Relaxed structures: GeO2

Biaxial strain was applied to GeO2 in the (001) plane. Positive strain is tensile. The atoms and the rest of the lattice relaxed, so that the only stress is the imposed one.

GeO2 (P42/mnm), relaxed in PBE+D3(BJ)-ATM (our DFT code):
{"group": "P4_2/mnm", "cell": {"a": 4.458, "c": 2.9}, "sites": [["Ge", "2a", 0, 0, 0], ["O", "4f", 0.1935, 0.8065, 0.5]]}

GeO2 (P42/mnm), -1% biaxial strain in the (001) plane, relaxed in PBEsol (VASP):
{"group": "P4_2/mnm", "cell": {"a": 4.382, "c": 2.906}, "sites": [["Ge", "2a", 0, 0, 0], ["O", "4f", 0.1944, 0.8056, 0.5]]}

GeO2 (P42/mnm), -1% biaxial strain in the (001) plane, relaxed in PBE+D3(BJ)-ATM (our DFT code):
{"group": "P4_2/mnm", "cell": {"a": 4.413, "c": 2.918}, "sites": [["Ge", "2a", 0, 0, 0], ["O", "4f", 0.1942, 0.8058, 0.5]]}

GeO2 (P42/mnm), -0.5% biaxial strain in the (001) plane, relaxed in PBEsol (VASP):
{"group": "P4_2/mnm", "cell": {"a": 4.404, "c": 2.896}, "sites": [["Ge", "2a", 0, 0, 0], ["O", "4f", 0.1941, 0.8059, 0.5]]}

GeO2 (P42/mnm), -0.5% biaxial strain in the (001) plane, relaxed in PBE+D3(BJ)-ATM (our DFT code):
{"group": "P4_2/mnm", "cell": {"a": 4.436, "c": 2.909}, "sites": [["Ge", "2a", 0, 0, 0], ["O", "4f", 0.1939, 0.8061, 0.5]]}

GeO2 (P42/mnm), +0.5% biaxial strain in the (001) plane, relaxed in PBEsol (VASP):
{"group": "P4_2/mnm", "cell": {"a": 4.448, "c": 2.878}, "sites": [["Ge", "2a", 0, 0, 0], ["O", "4f", 0.1934, 0.8066, 0.5]]}

GeO2 (P42/mnm), +0.5% biaxial strain in the (001) plane, relaxed in PBE+D3(BJ)-ATM (our DFT code):
{"group": "P4_2/mnm", "cell": {"a": 4.48, "c": 2.891}, "sites": [["Ge", "2a", 0, 0, 0], ["O", "4f", 0.1931, 0.8069, 0.5]]}

GeO2 (P42/mnm), +1% biaxial strain in the (001) plane, relaxed in PBEsol (VASP):
{"group": "P4_2/mnm", "cell": {"a": 4.47, "c": 2.87}, "sites": [["Ge", "2a", 0, 0, 0], ["O", "4f", 0.193, 0.807, 0.5]]}

GeO2 (P42/mnm), +1% biaxial strain in the (001) plane, relaxed in PBE+D3(BJ)-ATM (our DFT code):
{"group": "P4_2/mnm", "cell": {"a": 4.502, "c": 2.883}, "sites": [["Ge", "2a", 0, 0, 0], ["O", "4f", 0.1927, 0.8073, 0.5]]}

GeO2 (P42/mnm), +1% biaxial strain in the (001) plane, relaxed in r2SCAN (our DFT code):
{"group": "P4_2/mnm", "cell": {"a": 4.457, "c": 2.854}, "sites": [["Ge", "2a", 0, 0, 0], ["O", "4f", 0.1931, 0.8069, 0.5]]}

GeO2 (P42/mnm), +1% biaxial strain in the (001) plane, other dimensions held, relaxed in PBEsol (VASP):
{"group": "P4_2/mnm", "cell": {"a": 4.47, "c": 2.887}, "sites": [["Ge", "2a", 0, 0, 0], ["O", "4f", 0.1929, 0.8071, 0.5]]}

GeO2 (P42/mnm), +1% biaxial strain in the (001) plane, other dimensions held, relaxed in PBE+D3(BJ)-ATM (our DFT code):
{"group": "P4_2/mnm", "cell": {"a": 4.502, "c": 2.9}, "sites": [["Ge", "2a", 0, 0, 0], ["O", "4f", 0.1926, 0.8074, 0.5]]}
